Hexagonal Ga3B3N4As2 from first principles

This crystal was built from Ga3B3N4P2 (P-6m2; itself made from BN by substitution) by replacing P by As.

How was it computed?
We optimised the atoms and lattice with plane-wave rev-vdW-DF2 in VASP, keeping the symmetry.

Computing times, on virtual CPUs of a shared server
Method | k-points | One run
rev-vdW-DF2 (VASP) | 10×10×1 | 3.8 min on 1 CPU
One run is the wall time to compute the 12-atom cell from scratch, at fixed geometry with those k-points, plus any analysis of its bands, orbitals and charges, which differs between methods.

A machine-learned potential finds that this structure, once disturbed, distorts and gains at least 1177 meV per atom.

Where are the atoms?
The crystal is hexagonal (P-6m2). Its primitive cell in POSCAR format:
Ga3B3N4As2
1.0
3.3174 0 0
-1.6587 2.873 0
0 0 20.2309
B N As Ga
3 4 2 3
Direct
0.6667 0.3333 0
0.6667 0.3333 0.3309
0.6667 0.3333 0.6691
0.3333 0.6667 0.83
0.3333 0.6667 0.17
0 0 0.3311
0 0 0.6689
0 0 0
0.3333 0.6667 0.5
0.6667 0.3333 0.8294
0.6667 0.3333 0.1706
0.6667 0.3333 0.5

What does the calculation predict?
Formation energy (eV/atom): rev-vdW-DF2 gives 1.019
Volume per atom (Å³): rev-vdW-DF2 gives 16.07

It has no band gap in rev-vdW-DF2.

What is known of its stability?
In rev-vdW-DF2 it is unstable against its elements.